Relaxed structures: CaBiI

Hydrostatic pressure was applied to CaBiI. The atoms and the lattice relaxed at each pressure.

CaBiI (Fmmm), at 2 GPa, relaxed in PBE (VASP):
{"group": "Fmmm", "cell": {"a": 6.922, "b": 9.596, "c": 11.706}, "sites": [["Bi", "8h", 0, 0.1621, 0.5], ["Ca", "8f", 0.25, 0.25, 0.25], ["I", "8i", 0, 0, 0.1628]]}

CaBiI (Fmmm), at 4 GPa, relaxed in PBE (VASP):
{"group": "Fmmm", "cell": {"a": 6.741, "b": 9.525, "c": 11.506}, "sites": [["Bi", "8h", 0, 0.1629, 0.5], ["Ca", "8f", 0.25, 0.25, 0.25], ["I", "8i", 0, 0, 0.1613]]}

CaBiI (Fmmm), at 6 GPa, relaxed in PBE (VASP):
{"group": "Fmmm", "cell": {"a": 6.603, "b": 9.46, "c": 11.339}, "sites": [["Bi", "8h", 0, 0.1632, 0.5], ["Ca", "8f", 0.25, 0.25, 0.25], ["I", "8i", 0, 0, 0.1602]]}
